Relaxed structures from a DFT study of interstitial K in ZrO2 (P42/nmc)

They can include metastable forms and reference structures, such as a clean host or a free molecule. Learned potentials proposed many of the starting structures, and made any amorphous part.

A periodic cell (KO40Zr20, charge +1), relaxed in r2SCAN:
61
Lattice="3.6008 7.2017 -5.2272 3.6008 7.2017 5.2272 7.2017 -3.6008 -5.2272" pbc="T T T"
O 9.832 2.671 -8.067
O 8.105 4.519 -7.616
Zr 9.928 4.437 -6.568
Zr 6.345 4.523 -6.525
O 6.327 6.361 -5.627
O 6.251 2.696 -5.494
O 9.936 2.677 -5.476
O 13.453 9.807 -5.484
O 9.941 6.182 -5.435
O 4.498 4.475 -5.078
O 8.098 0.94 -5.02
O 8.094 4.435 -5.021
O 11.601 8.086 -4.978
O 8.412 8.076 -4.86
Zr 11.693 9.889 -3.982
Zr 8.264 10.028 -3.97
Zr 7.955 -0.739 -3.918
Zr 4.541 2.716 -3.948
Zr 8.104 2.688 -3.887
Zr 4.314 6.138 -3.947
Zr 8.241 6.119 -3.907
Zr 11.673 6.328 -3.922
K 6.279 8.076 -3.936
O 2.689 2.604 -2.972
O 6.284 5.934 -3.047
O 6.308 10.2 -3.023
O 9.905 2.606 -2.878
O 6.299 2.776 -2.894
O 9.939 9.868 -2.856
O 6.291 -0.929 -2.795
O 9.914 6.278 -2.798
O 4.575 0.924 -2.375
O 8.028 0.923 -2.383
O 4.391 4.443 -2.431
O 8.177 4.447 -2.381
O 11.686 8.029 -2.378
O 8.201 11.725 -2.439
O 8.017 8.074 -2.266
O 4.568 8.016 -2.24
Zr 2.72 0.885 -1.599
Zr 6.278 4.505 -1.451
Zr 6.329 11.67 -1.447
Zr 2.646 4.452 -1.296
Zr 9.853 8.13 -1.349
Zr 6.287 0.854 -1.196
Zr 9.921 4.502 -1.197
Zr 6.295 8.09 -1.047
O 2.658 2.606 -0.386
O 6.329 2.757 -0.269
O 6.346 6.223 -0.291
O 6.251 9.952 -0.285
O 9.861 6.386 -0.212
O 4.486 4.499 0.152
O 8.176 4.484 0.24
O 4.572 8.072 0.338
O 8.033 8.103 0.314
O 0.539 0.89 0.412
Zr 8.131 6.248 1.293
Zr 4.463 6.258 1.287
O 6.319 6.358 2.251
O 4.445 8.034 2.889

A periodic cell (KO40Zr20, charge -1), relaxed in r2SCAN:
61
Lattice="3.6008 7.2017 -5.2272 3.6008 7.2017 5.2272 7.2017 -3.6008 -5.2272" pbc="T T T"
O 9.844 2.719 -8.057
O 8.109 4.541 -7.605
Zr 9.943 4.458 -6.567
Zr 6.344 4.54 -6.513
O 6.329 6.378 -5.61
O 6.266 2.706 -5.474
O 9.946 2.694 -5.476
O 13.443 9.833 -5.493
O 9.973 6.197 -5.425
O 4.514 4.48 -5.079
O 8.125 0.957 -5.021
O 8.087 4.44 -5.024
O 11.624 8.097 -4.963
O 8.44 8.083 -4.84
Zr 11.704 9.901 -3.959
Zr 7.987 -0.754 -3.901
Zr 4.541 2.742 -3.943
Zr 8.103 2.699 -3.892
Zr 4.354 6.183 -3.948
Zr 8.222 6.151 -3.903
Zr 11.664 6.34 -3.908
K 6.305 8.099 -3.925
Zr 8.251 10.02 -3.949
O 2.683 2.621 -2.961
O 6.286 5.965 -3.009
O 6.32 10.23 -3.003
O 9.909 2.618 -2.888
O 6.298 2.78 -2.888
O 6.282 -0.912 -2.773
O 9.926 6.31 -2.772
O 9.963 9.883 -2.829
O 8.034 0.964 -2.357
O 4.399 4.434 -2.427
O 8.174 4.438 -2.36
O 11.698 8.062 -2.377
O 8.208 11.769 -2.428
O 4.562 0.944 -2.343
O 4.58 8.077 -2.244
O 8.026 8.122 -2.241
Zr 2.702 0.9 -1.578
Zr 6.274 4.517 -1.438
Zr 6.334 11.687 -1.437
Zr 2.661 4.458 -1.286
Zr 9.863 8.143 -1.337
Zr 6.287 0.871 -1.186
Zr 9.92 4.531 -1.187
Zr 6.302 8.105 -1.046
O 2.688 2.622 -0.379
O 6.366 2.77 -0.266
O 6.349 6.244 -0.282
O 6.259 9.962 -0.277
O 9.839 6.404 -0.196
O 4.494 4.522 0.149
O 8.183 4.506 0.263
O 4.582 8.084 0.339
O 8.024 8.12 0.34
O 0.575 0.917 0.379
Zr 4.464 6.26 1.283
Zr 8.145 6.262 1.319
O 6.321 6.38 2.263
O 4.444 8.057 2.882

A periodic cell (KO40Zr20, charge -1, atomic moments summing to 1.7 μB), relaxed in r2SCAN:
61
Lattice="3.6008 7.2017 -5.2272 3.6008 7.2017 5.2272 7.2017 -3.6008 -5.2272" pbc="T T T"
O 9.842 2.712 -8.068
O 8.109 4.543 -7.598
Zr 9.935 4.459 -6.573
Zr 6.344 4.531 -6.507
O 6.339 6.352 -5.581
O 6.263 2.704 -5.481
O 9.949 2.694 -5.483
O 13.446 9.837 -5.494
O 9.961 6.198 -5.438
O 4.511 4.483 -5.066
O 8.119 0.958 -5.01
O 8.092 4.438 -5.012
O 11.623 8.091 -4.959
O 8.444 8.086 -4.869
Zr 11.703 9.902 -3.969
Zr 7.996 -0.762 -3.907
Zr 4.526 2.733 -3.938
Zr 8.101 2.698 -3.882
Zr 4.36 6.193 -3.942
Zr 8.213 6.158 -3.909
Zr 11.673 6.325 -3.913
K 6.305 8.099 -3.925
Zr 8.243 10.011 -3.943
O 6.288 5.96 -2.983
O 6.317 10.234 -2.974
O 2.683 2.636 -2.95
O 9.914 2.617 -2.893
O 6.292 2.78 -2.892
O 6.285 -0.908 -2.786
O 9.924 6.308 -2.786
O 9.963 9.887 -2.84
O 8.038 0.961 -2.357
O 4.4 4.446 -2.414
O 8.17 4.441 -2.36
O 11.7 8.06 -2.369
O 8.206 11.758 -2.415
O 4.562 0.944 -2.349
O 4.554 8.068 -2.275
O 8.053 8.128 -2.269
Zr 2.702 0.9 -1.545
Zr 6.273 4.519 -1.421
Zr 6.334 11.687 -1.421
Zr 2.661 4.467 -1.279
Zr 9.872 8.142 -1.345
Zr 6.286 0.869 -1.203
Zr 9.921 4.533 -1.204
Zr 6.303 8.105 -1.079
O 2.681 2.648 -0.349
O 6.364 2.767 -0.266
O 6.35 6.244 -0.277
O 6.26 9.963 -0.272
O 9.85 6.403 -0.208
O 4.497 4.52 0.162
O 8.184 4.512 0.267
O 4.567 8.083 0.326
O 8.04 8.122 0.328
O 0.569 0.915 0.352
Zr 4.479 6.271 1.288
Zr 8.135 6.278 1.314
O 6.322 6.363 2.275
O 4.443 8.057 2.877

A periodic cell (KO40Zr20, atomic moments summing to 0.9 μB), relaxed in r2SCAN:
61
Lattice="3.6008 7.2017 -5.2272 3.6008 7.2017 5.2272 7.2017 -3.6008 -5.2272" pbc="T T T"
O 9.829 2.686 -8.064
O 8.099 4.523 -7.617
Zr 9.927 4.441 -6.573
Zr 6.338 4.521 -6.525
O 6.323 6.359 -5.625
O 6.25 2.69 -5.493
O 9.942 2.682 -5.48
O 13.438 9.811 -5.493
O 9.956 6.178 -5.435
O 4.503 4.471 -5.085
O 8.111 0.944 -5.024
O 8.083 4.43 -5.03
O 11.607 8.077 -4.969
O 8.418 8.068 -4.877
Zr 4.535 2.722 -3.952
Zr 11.691 9.887 -3.98
Zr 8.242 10.001 -3.967
Zr 7.98 -0.763 -3.916
Zr 8.105 2.689 -3.892
Zr 8.216 6.136 -3.911
Zr 4.336 6.164 -3.95
Zr 11.665 6.318 -3.915
K 6.286 8.076 -3.937
O 2.684 2.597 -2.971
O 6.28 5.928 -3.028
O 6.312 10.208 -3.001
O 9.91 2.606 -2.891
O 6.294 2.772 -2.903
O 6.287 -0.935 -2.787
O 9.914 6.285 -2.789
O 9.945 9.858 -2.85
O 4.571 0.925 -2.365
O 8.032 0.939 -2.373
O 4.389 4.426 -2.433
O 8.171 4.431 -2.372
O 11.692 8.03 -2.379
O 8.204 11.742 -2.439
O 8.018 8.083 -2.263
O 4.569 8.024 -2.244
Zr 2.717 0.884 -1.588
Zr 6.272 4.495 -1.447
Zr 6.332 11.677 -1.444
Zr 2.652 4.454 -1.294
Zr 9.856 8.124 -1.349
Zr 6.293 0.85 -1.199
Zr 9.914 4.507 -1.199
Zr 6.294 8.09 -1.057
O 2.66 2.608 -0.385
O 6.347 2.751 -0.276
O 6.34 6.225 -0.3
O 6.25 9.951 -0.29
O 9.843 6.39 -0.209
O 4.483 4.498 0.146
O 8.174 4.491 0.249
O 4.583 8.068 0.337
O 8.018 8.106 0.318
O 0.537 0.896 0.389
Zr 4.47 6.249 1.28
Zr 8.138 6.253 1.299
O 6.322 6.368 2.25
O 4.447 8.037 2.892

A periodic cell (KO96Zr48, charge +1), relaxed in r2SCAN:
145
Lattice="0 -7.2017 10.4544 7.2017 -10.8025 0 7.2017 10.8025 0" pbc="T T T"
O 8.099 -6.264 0.23
O 4.501 -2.729 0.224
O 4.499 4.525 0.232
O 8.093 8.076 0.226
O 4.457 -6.292 0.262
O 8.146 -2.704 0.296
O 11.657 -2.705 0.296
O 8.072 0.903 0.266
O 11.727 0.906 0.264
O 8.139 4.51 0.262
O 7.762 -9.899 0.382
O 4.814 0.905 0.361
Zr 7.962 -7.942 1.31
Zr 4.506 -4.523 1.311
Zr 8.105 -4.473 1.327
Zr 11.7 -4.482 1.322
Zr 0.738 -1.042 1.318
Zr 4.646 -1.049 1.314
Zr 8.135 -0.891 1.306
Zr 11.662 -0.893 1.3
K 2.692 0.893 1.304
Zr 8.135 2.705 1.294
Zr 11.677 2.703 1.297
Zr 4.651 2.842 1.314
Zr 8.097 6.283 1.308
O 2.7 -1.227 2.231
O 9.903 -7.805 2.266
O 2.7 -4.454 2.323
O 6.303 -4.504 2.347
O 9.903 2.693 2.337
O 6.3 6.297 2.349
O 6.263 -8.092 2.388
O 9.903 -4.55 2.359
O 6.348 -0.911 2.389
O 9.902 -0.893 2.369
O 13.444 -0.915 2.393
O 6.346 2.705 2.388
O 4.488 -6.279 2.864
O 8.041 -6.288 2.883
O 0.827 -2.718 2.869
O 4.571 -2.718 2.869
O 8.12 -2.727 2.891
O 11.682 -2.731 2.892
O 8.099 0.897 2.878
O 11.706 0.908 2.876
O 4.567 4.514 2.882
O 8.116 4.519 2.866
O 8.166 -9.939 3.004
O 4.436 0.889 2.994
Zr 2.697 -2.7 3.845
Zr 6.308 -9.909 3.933
Zr 2.703 -6.297 3.924
Zr 6.271 -6.297 3.946
Zr 9.908 -6.298 3.868
Zr 9.901 -2.712 3.949
Zr 13.469 -2.701 3.949
Zr 6.294 0.898 3.933
Zr 9.902 0.901 3.913
Zr 6.339 4.508 3.945
Zr 6.33 -2.697 3.951
Zr 2.7 0.915 4.189
O 2.705 -4.503 4.914
O 9.903 2.698 4.923
O 6.317 -11.695 4.982
O 6.313 -8.112 4.988
O 9.896 -8.054 5.01
O 6.296 -4.499 4.975
O 9.899 -4.496 4.97
O 13.509 -4.501 4.98
O 2.708 -0.934 4.995
O 6.285 -0.888 4.981
O 9.906 -0.903 4.973
O 6.295 2.694 4.986
O 4.508 -9.909 5.476
O 4.512 -6.307 5.474
O 8.079 -6.291 5.499
O 11.711 -6.293 5.495
O 0.895 -2.7 5.473
O 4.52 -2.699 5.475
O 8.092 -2.696 5.5
O 11.712 -2.7 5.501
O 8.098 0.895 5.478
O 8.096 4.5 5.479
O 8.142 -9.897 5.589
O 4.465 0.912 5.583
Zr 4.543 -8.119 6.502
Zr 0.867 -4.484 6.5
Zr 4.542 -4.487 6.498
Zr 8.11 -4.504 6.543
Zr 11.697 -4.508 6.546
Zr 8.113 -0.894 6.532
Zr 11.694 -0.896 6.531
Zr 8.065 2.687 6.507
Zr 8.102 -11.733 6.561
Zr 8.101 -8.059 6.58
Zr 11.708 -8.059 6.584
Zr 4.501 -0.928 6.558
O 2.707 -8.061 7.48
O 2.703 -4.53 7.484
O 6.296 -11.707 7.584
O 9.902 -11.72 7.592
O 6.308 -8.101 7.604
O 9.904 -8.104 7.61
O 6.318 -4.478 7.584
O 9.903 -4.503 7.584
O 13.492 -4.494 7.586
O 6.31 -0.903 7.582
O 9.904 -0.88 7.569
O 6.297 2.696 7.601
O 8.103 -13.518 8.083
O 4.5 -9.883 8.079
O 0.863 -6.304 8.081
O 4.55 -6.288 8.068
O 8.111 -6.303 8.115
O 11.697 -6.302 8.112
O 4.5 -2.712 8.084
O 8.118 -2.679 8.104
O 11.689 -2.682 8.102
O 4.497 0.878 8.149
O 8.107 0.923 8.078
O 8.107 -9.921 8.151
Zr 2.712 -6.297 8.879
Zr 6.285 -13.475 9.113
Zr 2.703 -9.879 9.129
Zr 6.304 -9.924 9.124
Zr 9.906 -6.3 9.14
Zr 2.701 -2.712 9.14
Zr 6.316 -2.678 9.111
Zr 6.302 0.877 9.123
Zr 9.905 -9.917 9.18
Zr 6.303 -6.302 9.219
Zr 13.509 -6.295 9.219
Zr 9.902 -2.681 9.161
O 2.706 -8.023 10.062
O 2.679 -4.573 10.075
O 6.261 -15.228 10.203
O 6.299 -11.702 10.194
O 9.905 -11.725 10.191
O 6.341 -8.166 10.211
O 13.459 -8.168 10.209
O 9.905 -8.084 10.215
O 9.897 -4.509 10.193
O 6.339 -4.431 10.203
O 6.297 -0.903 10.194
O 9.895 -0.875 10.166

A periodic cell (KO96Zr48, charge -1), relaxed in r2SCAN:
145
Lattice="0 -7.2017 10.4544 7.2017 -10.8025 0 7.2017 10.8025 0" pbc="T T T"
O 8.135 -6.267 0.2
O 4.476 -2.741 0.192
O 4.475 4.531 0.2
O 8.133 8.071 0.192
O 7.776 -9.903 0.336
O 4.451 -6.289 0.267
O 8.159 -2.717 0.302
O 11.656 -2.717 0.305
O 4.835 0.9 0.339
O 8.089 0.899 0.274
O 11.719 0.901 0.272
O 8.15 4.516 0.269
Zr 7.988 -7.983 1.314
Zr 4.508 -4.508 1.299
Zr 8.107 -4.502 1.312
Zr 11.702 -4.509 1.31
Zr 0.775 -1.015 1.31
Zr 4.623 -1.025 1.308
Zr 8.12 -0.9 1.313
Zr 11.684 -0.902 1.309
K 2.704 0.897 1.305
Zr 8.12 2.707 1.297
Zr 11.693 2.703 1.302
Zr 4.628 2.812 1.313
Zr 8.101 6.305 1.296
O 9.909 -7.79 2.286
O 2.703 -4.462 2.314
O 6.306 -4.507 2.332
O 2.699 -1.224 2.265
O 9.904 2.707 2.329
O 6.302 6.296 2.331
O 6.252 -8.132 2.417
O 9.906 -4.541 2.351
O 6.357 -0.873 2.418
O 9.904 -0.911 2.361
O 13.448 -0.874 2.416
O 6.36 2.675 2.413
O 4.495 -6.28 2.867
O 8.041 -6.26 2.89
O 0.83 -2.753 2.87
O 4.573 -2.75 2.87
O 8.116 -2.728 2.895
O 11.691 -2.723 2.898
O 8.12 0.895 2.879
O 11.688 0.905 2.878
O 4.571 4.546 2.888
O 8.115 4.52 2.869
O 8.172 -9.91 2.997
O 4.436 0.901 2.999
Zr 2.701 -2.693 3.838
Zr 6.317 -9.909 3.916
Zr 2.704 -6.298 3.912
Zr 6.276 -6.305 3.936
Zr 9.909 -6.306 3.86
Zr 6.325 -2.693 3.939
Zr 9.902 -2.714 3.938
Zr 13.478 -2.696 3.937
Zr 6.29 0.895 3.917
Zr 9.904 0.896 3.908
Zr 6.339 4.5 3.934
Zr 2.703 0.913 4.17
O 2.705 -4.507 4.908
O 9.903 2.698 4.919
O 6.315 -11.704 4.989
O 6.309 -8.107 4.999
O 9.898 -8.061 5.011
O 6.294 -4.501 4.967
O 9.903 -4.497 4.963
O 13.514 -4.501 4.97
O 2.709 -0.926 4.995
O 6.291 -0.897 4.991
O 9.907 -0.908 4.966
O 6.303 2.699 4.996
O 4.507 -9.911 5.475
O 4.505 -6.308 5.477
O 8.085 -6.296 5.504
O 11.712 -6.297 5.5
O 0.904 -2.698 5.469
O 4.512 -2.698 5.471
O 8.1 -2.701 5.504
O 11.709 -2.706 5.506
O 8.101 0.892 5.476
O 8.105 4.5 5.477
O 8.133 -9.898 5.583
O 4.474 0.911 5.584
Zr 4.544 -8.123 6.498
Zr 0.87 -4.484 6.491
Zr 4.538 -4.488 6.492
Zr 8.112 -4.507 6.541
Zr 11.697 -4.511 6.542
Zr 8.11 -0.895 6.531
Zr 11.698 -0.897 6.529
Zr 8.066 2.683 6.5
Zr 8.101 -11.734 6.562
Zr 8.098 -8.063 6.582
Zr 11.71 -8.062 6.585
Zr 4.505 -0.93 6.561
O 2.706 -8.071 7.48
O 2.7 -4.527 7.481
O 6.297 -11.709 7.583
O 9.903 -11.718 7.586
O 6.305 -8.098 7.604
O 9.904 -8.111 7.603
O 6.315 -4.49 7.573
O 9.905 -4.504 7.573
O 13.495 -4.501 7.576
O 6.311 -0.905 7.582
O 9.905 -0.886 7.559
O 6.3 2.697 7.601
O 8.097 -13.518 8.069
O 4.509 -9.888 8.065
O 8.104 -9.921 8.149
O 0.866 -6.306 8.067
O 4.54 -6.292 8.069
O 8.116 -6.309 8.116
O 11.693 -6.306 8.114
O 4.508 -2.713 8.069
O 8.114 -2.686 8.105
O 11.695 -2.688 8.104
O 8.101 0.918 8.065
O 4.502 0.878 8.151
Zr 2.704 -6.301 8.892
Zr 6.294 -13.486 9.119
Zr 2.705 -9.872 9.135
Zr 6.298 -9.926 9.131
Zr 9.904 -6.306 9.149
Zr 6.311 -2.684 9.117
Zr 6.31 0.88 9.129
Zr 9.904 -9.92 9.186
Zr 6.297 -6.308 9.224
Zr 13.513 -6.301 9.223
Zr 2.701 -2.729 9.151
Zr 9.903 -2.686 9.163
O 2.714 -8.024 10.063
O 2.7 -4.58 10.07
O 6.226 -15.235 10.196
O 6.305 -11.709 10.19
O 9.911 -11.72 10.181
O 6.384 -8.175 10.205
O 13.424 -8.172 10.202
O 9.908 -8.089 10.207
O 9.899 -4.513 10.181
O 6.383 -4.432 10.191
O 6.304 -0.904 10.19
O 9.898 -0.888 10.15

A periodic cell (KO96Zr48, atomic moments summing to 0.9 μB), relaxed in r2SCAN:
145
Lattice="0 -7.2017 10.4544 7.2017 -10.8025 0 7.2017 10.8025 0" pbc="T T T"
O 8.12 -6.27 0.217
O 4.486 -2.734 0.209
O 4.485 4.522 0.221
O 8.112 8.072 0.213
O 4.453 -6.291 0.267
O 8.153 -2.714 0.303
O 11.656 -2.715 0.306
O 4.824 0.9 0.346
O 8.082 0.898 0.274
O 11.722 0.901 0.272
O 8.145 4.511 0.27
O 7.76 -9.904 0.365
Zr 7.982 -7.972 1.315
Zr 4.507 -4.513 1.307
Zr 8.107 -4.494 1.322
Zr 11.702 -4.5 1.32
Zr 0.763 -1.025 1.319
Zr 4.626 -1.031 1.313
Zr 8.127 -0.9 1.313
Zr 11.675 -0.901 1.308
K 2.696 0.893 1.307
Zr 8.126 2.704 1.3
Zr 11.687 2.703 1.302
Zr 4.631 2.817 1.319
Zr 8.099 6.292 1.306
O 9.906 -7.799 2.285
O 2.701 -4.463 2.321
O 6.305 -4.507 2.34
O 2.699 -1.234 2.251
O 9.904 2.698 2.335
O 6.302 6.293 2.344
O 6.259 -8.116 2.404
O 9.904 -4.546 2.359
O 6.351 -0.893 2.405
O 9.904 -0.906 2.368
O 13.448 -0.897 2.409
O 6.35 2.684 2.403
O 4.493 -6.284 2.867
O 8.042 -6.274 2.891
O 0.829 -2.741 2.875
O 4.572 -2.739 2.873
O 8.118 -2.728 2.896
O 11.687 -2.73 2.9
O 8.111 0.893 2.882
O 11.697 0.904 2.881
O 4.568 4.53 2.891
O 8.114 4.514 2.872
O 8.169 -9.929 3.007
O 4.436 0.889 2.999
Zr 2.699 -2.702 3.846
Zr 6.31 -9.91 3.927
Zr 2.705 -6.302 3.919
Zr 6.275 -6.303 3.943
Zr 9.909 -6.301 3.87
Zr 6.326 -2.696 3.946
Zr 9.902 -2.714 3.946
Zr 13.475 -2.7 3.948
Zr 6.295 0.893 3.927
Zr 9.903 0.896 3.913
Zr 6.337 4.5 3.944
Zr 2.702 0.913 4.185
O 2.706 -4.51 4.913
O 9.903 2.695 4.923
O 6.32 -11.699 4.989
O 6.315 -8.112 4.995
O 9.898 -8.058 5.016
O 6.295 -4.502 4.972
O 9.9 -4.496 4.971
O 13.512 -4.503 4.978
O 2.709 -0.933 4.997
O 6.286 -0.894 4.988
O 9.907 -0.906 4.973
O 6.297 2.692 4.994
O 4.511 -9.912 5.477
O 4.511 -6.311 5.477
O 8.083 -6.294 5.506
O 11.711 -6.296 5.504
O 0.902 -2.703 5.476
O 4.516 -2.701 5.476
O 8.095 -2.699 5.506
O 11.712 -2.703 5.507
O 8.098 0.891 5.479
O 8.1 4.496 5.482
O 8.143 -9.899 5.592
O 4.467 0.909 5.588
Zr 4.545 -8.122 6.501
Zr 0.869 -4.488 6.499
Zr 4.542 -4.491 6.497
Zr 8.112 -4.505 6.544
Zr 11.697 -4.509 6.547
Zr 8.111 -0.896 6.535
Zr 11.697 -0.898 6.534
Zr 8.066 2.683 6.507
Zr 8.103 -11.736 6.565
Zr 8.102 -8.063 6.584
Zr 11.709 -8.063 6.589
Zr 4.504 -0.932 6.563
O 2.708 -8.065 7.48
O 2.704 -4.535 7.483
O 6.297 -11.71 7.586
O 9.903 -11.723 7.593
O 6.308 -8.101 7.605
O 9.905 -8.112 7.611
O 6.318 -4.485 7.581
O 9.904 -4.503 7.582
O 13.494 -4.501 7.582
O 6.312 -0.906 7.585
O 9.905 -0.884 7.567
O 6.299 2.695 7.603
O 8.102 -13.523 8.079
O 4.504 -9.886 8.074
O 0.866 -6.307 8.079
O 4.55 -6.293 8.068
O 8.116 -6.308 8.118
O 11.694 -6.306 8.116
O 4.504 -2.716 8.081
O 8.116 -2.684 8.109
O 11.693 -2.687 8.107
O 8.105 0.92 8.075
O 8.107 -9.923 8.156
O 4.501 0.876 8.155
Zr 2.712 -6.301 8.885
Zr 6.292 -13.484 9.118
Zr 2.704 -9.88 9.135
Zr 6.3 -9.926 9.13
Zr 9.907 -6.305 9.15
Zr 2.703 -2.72 9.149
Zr 6.314 -2.685 9.118
Zr 6.308 0.876 9.131
Zr 9.906 -9.92 9.187
Zr 6.306 -6.307 9.223
Zr 13.509 -6.3 9.223
Zr 9.903 -2.686 9.165
O 2.706 -8.026 10.063
O 2.686 -4.579 10.075
O 6.241 -15.233 10.2
O 6.302 -11.707 10.194
O 9.909 -11.725 10.189
O 6.366 -8.172 10.209
O 13.439 -8.173 10.207
O 9.908 -8.089 10.214
O 9.897 -4.512 10.189
O 6.364 -4.434 10.199
O 6.299 -0.907 10.196
O 9.895 -0.883 10.161

A periodic cell (KO40Zr20, charge +1), relaxed in HSE06:
61
Lattice="3.6008 7.2017 -5.2272 3.6008 7.2017 5.2272 7.2017 -3.6008 -5.2272" pbc="T T T"
O 9.832 2.669 -8.085
O 8.102 4.524 -7.601
Zr 9.928 4.437 -6.573
Zr 6.342 4.524 -6.523
O 6.329 6.367 -5.64
O 6.246 2.692 -5.509
O 9.942 2.68 -5.495
O 13.455 9.801 -5.495
O 9.94 6.175 -5.442
O 4.495 4.478 -5.065
O 8.095 0.942 -5.003
O 8.097 4.434 -5.008
O 11.594 8.084 -4.964
O 8.426 8.076 -4.846
Zr 11.691 9.888 -3.987
Zr 8.264 10.03 -3.97
Zr 7.954 -0.737 -3.917
Zr 4.541 2.717 -3.948
Zr 8.104 2.69 -3.884
Zr 4.313 6.138 -3.947
Zr 8.243 6.116 -3.909
Zr 11.671 6.325 -3.922
K 6.287 8.074 -3.938
O 6.286 5.92 -3.056
O 2.685 2.596 -2.985
O 6.307 10.216 -3.033
O 9.904 2.594 -2.895
O 6.3 2.784 -2.909
O 9.94 9.872 -2.872
O 6.295 -0.927 -2.807
O 9.91 6.278 -2.809
O 4.577 0.927 -2.355
O 8.024 0.922 -2.369
O 4.385 4.44 -2.427
O 8.18 4.447 -2.369
O 11.689 8.025 -2.364
O 8.207 11.727 -2.433
O 4.576 8.014 -2.229
O 8.011 8.082 -2.249
Zr 2.716 0.884 -1.612
Zr 6.276 4.503 -1.462
Zr 6.328 11.667 -1.458
Zr 2.647 4.452 -1.294
Zr 9.854 8.129 -1.35
Zr 6.285 0.854 -1.185
Zr 9.922 4.503 -1.184
Zr 6.294 8.088 -1.034
O 2.654 2.602 -0.401
O 6.329 2.761 -0.279
O 6.344 6.22 -0.307
O 6.248 9.954 -0.303
O 9.859 6.393 -0.215
O 4.49 4.495 0.164
O 8.187 4.485 0.256
O 4.584 8.07 0.349
O 8.019 8.104 0.33
O 0.53 0.891 0.418
Zr 8.134 6.248 1.295
Zr 4.463 6.255 1.286
O 6.321 6.368 2.239
O 4.441 8.034 2.902

A periodic cell (KO40Zr20, net moment 1 μB), relaxed in HSE06:
61
Lattice="3.6008 7.2017 -5.2272 3.6008 7.2017 5.2272 7.2017 -3.6008 -5.2272" pbc="T T T"
O 9.829 2.688 -8.079
O 8.093 4.528 -7.6
Zr 9.924 4.441 -6.581
Zr 6.337 4.518 -6.516
O 6.324 6.365 -5.641
O 6.243 2.683 -5.509
O 9.948 2.686 -5.497
O 13.438 9.806 -5.507
O 9.959 6.169 -5.439
O 4.502 4.473 -5.077
O 8.113 0.946 -5.012
O 8.083 4.426 -5.015
O 11.594 8.077 -4.952
O 8.432 8.068 -4.852
Zr 4.534 2.726 -3.954
Zr 4.332 6.159 -3.951
Zr 11.692 9.887 -3.983
Zr 8.248 10.007 -3.967
Zr 7.975 -0.757 -3.916
Zr 8.104 2.687 -3.888
Zr 8.221 6.13 -3.91
Zr 11.659 6.318 -3.914
K 6.288 8.078 -3.936
O 2.682 2.586 -2.988
O 6.28 5.92 -3.046
O 6.312 10.222 -3.024
O 9.909 2.591 -2.909
O 6.293 2.785 -2.92
O 9.949 9.859 -2.863
O 6.288 -0.934 -2.794
O 9.912 6.286 -2.797
O 8.025 0.94 -2.359
O 4.381 4.422 -2.43
O 8.177 4.428 -2.361
O 11.697 8.024 -2.364
O 8.213 11.746 -2.434
O 4.577 0.926 -2.35
O 4.575 8.028 -2.228
O 8.013 8.089 -2.245
Zr 2.713 0.883 -1.613
Zr 6.27 4.498 -1.464
Zr 6.333 11.673 -1.46
Zr 9.859 8.124 -1.357
Zr 2.653 4.454 -1.287
Zr 6.289 0.848 -1.182
Zr 9.916 4.51 -1.183
Zr 6.293 8.088 -1.032
O 2.661 2.601 -0.403
O 6.35 2.757 -0.288
O 6.339 6.217 -0.311
O 6.25 9.957 -0.304
O 9.839 6.398 -0.213
O 4.484 4.497 0.153
O 8.189 4.491 0.267
O 8.006 8.106 0.336
O 0.53 0.895 0.406
O 4.596 8.067 0.354
Zr 4.468 6.243 1.277
Zr 8.144 6.252 1.304
O 6.322 6.38 2.234
O 4.437 8.038 2.903

A periodic cell (KO40Zr20, charge -1), relaxed in HSE06 with forces of up to 0.14 eV/Å left:
61
Lattice="3.6008 7.2017 -5.2272 3.6008 7.2017 5.2272 7.2017 -3.6008 -5.2272" pbc="T T T"
O 9.838 2.728 -8.068
O 8.099 4.551 -7.589
Zr 9.937 4.461 -6.571
Zr 6.342 4.533 -6.507
O 6.33 6.379 -5.626
O 6.256 2.696 -5.49
O 9.956 2.704 -5.492
O 13.436 9.829 -5.509
O 9.98 6.189 -5.431
O 4.516 4.478 -5.075
O 8.133 0.963 -5.01
O 8.08 4.435 -5.012
O 11.612 8.093 -4.941
O 8.453 8.082 -4.837
Zr 4.356 6.186 -3.95
Zr 11.704 9.902 -3.961
Zr 8.249 10.017 -3.952
Zr 7.99 -0.754 -3.9
Zr 4.535 2.746 -3.945
Zr 8.103 2.699 -3.891
Zr 8.219 6.153 -3.902
Zr 11.659 6.334 -3.906
K 6.306 8.1 -3.926
O 2.68 2.606 -2.976
O 6.286 5.953 -3.013
O 6.32 10.244 -3.007
O 9.913 2.607 -2.91
O 6.294 2.793 -2.91
O 6.281 -0.914 -2.778
O 9.927 6.314 -2.776
O 9.967 9.876 -2.84
O 4.391 4.427 -2.421
O 11.709 8.052 -2.36
O 8.216 11.776 -2.422
O 4.565 0.947 -2.322
O 8.031 0.97 -2.341
O 8.178 4.432 -2.343
O 4.581 8.076 -2.228
O 8.025 8.122 -2.226
Zr 2.703 0.899 -1.586
Zr 6.271 4.514 -1.45
Zr 6.335 11.689 -1.45
Zr 2.664 4.464 -1.279
Zr 9.868 8.14 -1.343
Zr 6.289 0.867 -1.174
Zr 9.918 4.533 -1.174
Zr 6.302 8.105 -1.038
O 2.686 2.62 -0.396
O 6.372 2.773 -0.282
O 6.352 6.241 -0.303
O 6.256 9.965 -0.298
O 9.831 6.412 -0.202
O 4.492 4.524 0.153
O 8.195 4.511 0.285
O 0.561 0.917 0.383
O 4.599 8.08 0.355
O 8.008 8.124 0.355
Zr 4.47 6.256 1.28
Zr 8.149 6.27 1.322
O 6.324 6.396 2.247
O 4.442 8.053 2.903
